Hf2VS4Te2 (Cm)

Hf2VS4Te2 was built from Zr2VS4Te2 (Cm; itself made from ZrS2 by substitution) by replacing Zr by Hf.

We optimised the atoms and lattice with plane-wave rev-vdW-DF2 in VASP, keeping the symmetry. We then ran the hybrid HSE06+D3(BJ) (VASP), r2SCAN+SOC (VASP) and MS1 (VASP) on the result.

Computing times, on virtual CPUs of a shared Intel Xeon server
Method | k-points | One run
rev-vdW-DF2 (VASP) | 10×10×4 | not given
r2SCAN+SOC (VASP) | 10×10×4 | not given
MS1 (VASP) | 10×10×4 | not given
r2SCAN+D3(BJ) (GPAW) | 10×10×4 | 40 min on 8 CPUs
HSE06+D3(BJ) (VASP) | 5×5×2 | not given
HSE03 (VASP) | 5×5×2 | not given
PBEsol+DMFT (w2dynamics) | 10×10×4 | not given
One run is the wall time to compute the 9-atom cell from scratch, at fixed geometry with those k-points, plus any analysis of its bands, orbitals and charges, which differs between methods. DMFT's k-points and times are for primitive cells, which can have fewer atoms, and one run covers its bands and all the iterations of its loop.

The formation energy's elemental references include the S8 molecule. MS1 is a meta-GGA “made simple”, with one fitted parameter. The density of states is a broadened average over interpolated bands, and can be 20% or more from the value at the Fermi level itself. The spins were started parallel, and another order may lie lower.

The crystal is monoclinic, Cm (No. 8), with a = 14.021 Å, b = 3.572 Å, c = 9.406 Å, β = 112.3°. Its sites are S 2a (0.1933, 0, 0.180), 2a (0.8149, 0, 0.839), 2a (0.8472, 0, 0.479), 2a (0.4759, 0, 0.179); V 2a (0.6655, 0, 0.327); Hf 2a (0.0035, 0, 0.018), 2a (0.3320, 0, 0.658); Te 2a (0.5553, 0, 0.812), 2a (0.1125, 0, 0.509).

Property | Method and value
Formation energy (eV/atom) | rev-vdW-DF2 gives −1.160
Spin moment per atom (μB) | rev-vdW-DF2 gives 0.14, HSE06+D3(BJ) gives 0.20, r2SCAN+SOC gives 0.16, MS1 gives 0.17
Volume per atom (Å³) | rev-vdW-DF2 gives 24.22
Density of states at E_F (states/eV per atom) | rev-vdW-DF2 gives 0.46, r2SCAN+SOC gives 0.38, MS1 gives 0.32

It has no band gap in rev-vdW-DF2, and the states at the Fermi level are mainly V d. Dynamical mean-field theory (PBEsol+DMFT in w2dynamics; U = 4.9 eV and J = 0.64 eV on V d; a static U of 3 eV on S p and 2 eV on Te p) describes the paramagnet at 600 K. Such results depend on U and J, and some true Mott insulators stay metals. The paramagnet is a metal whose quasiparticles are damped, so its mass enhancement is rough. It has a mass enhancement of 2.2 and unscreened d moments of up to 1.4 μB.